Computed properties of AuSb2S2 (P21/m)

The starting structure is a calculated one from the Alexandria database (agm003393601).

We optimised the atoms and lattice with plane-wave r2SCAN+rVV10 in our DFT code, keeping the symmetry. For comparison we relaxed it with rVV10 (our DFT code).

Computing times, on virtual CPUs of a shared AMD EPYC server
Method | k-points | One run
r2SCAN+rVV10 (our DFT code) | 8×5×4 | 96 s on 1 CPU
r2SCAN+rVV10 (VASP) | 8×5×4 | not given
rVV10 (our DFT code) | 8×5×4 | 67 s on 1 CPU
MS-B86bl (VASP) | 8×5×4 | not given
r2SCAN+SOC (our DFT code) | 8×5×4 | 1.8 min on 2 CPUs
HSE06 (our DFT code) | 8×5×4 | 63 s on 6 CPUs
HISS (our DFT code) | 8×5×4 | 63 s on 6 CPUs
One run is the wall time to compute the 10-atom cell from scratch, at fixed geometry with those k-points, plus any analysis of its bands, orbitals and charges, which differs between methods.

The formation energy's elemental references include the S8 molecule. The density of states is a broadened average over interpolated bands, and can be 20% or more from the value at the Fermi level itself.

data_AuSb2S2
_symmetry_space_group_name_H-M 'P21/m'
_symmetry_Int_Tables_number 11
_cell_length_a 7.469
_cell_length_b 3.848
_cell_length_c 8.979
_cell_angle_alpha 90
_cell_angle_beta 113.33
_cell_angle_gamma 90
loop_
_atom_site_label
_atom_site_fract_x
_atom_site_fract_y
_atom_site_fract_z
S1 0.2085 0.25 0.4846
S2 0.4036 0.25 0.1259
Sb1 0.3152 0.75 0.2851
Sb2 0.873 0.25 0.2801
Au1 0.0596 0.25 0.9133

At 0 K, rVV10 finds no imaginary vibration at the zone centre.

Formation energy (eV/atom): r2SCAN+rVV10 gives −0.198, rVV10 gives −0.231
Volume per atom (Å³): r2SCAN+rVV10 gives 23.70, rVV10 gives 24.71
Bulk modulus (GPa): rVV10 gives 38
Density of states at E_F (states/eV per atom): r2SCAN+rVV10 gives 0.18, rVV10 gives 0.22
Shear modulus (GPa): rVV10 gives 18
Highest phonon at Γ (cm⁻¹): rVV10 gives 264

It has no band gap in r2SCAN+rVV10, and the states at the Fermi level are mainly Sb p and S p. It has none in HSE06 or HISS either.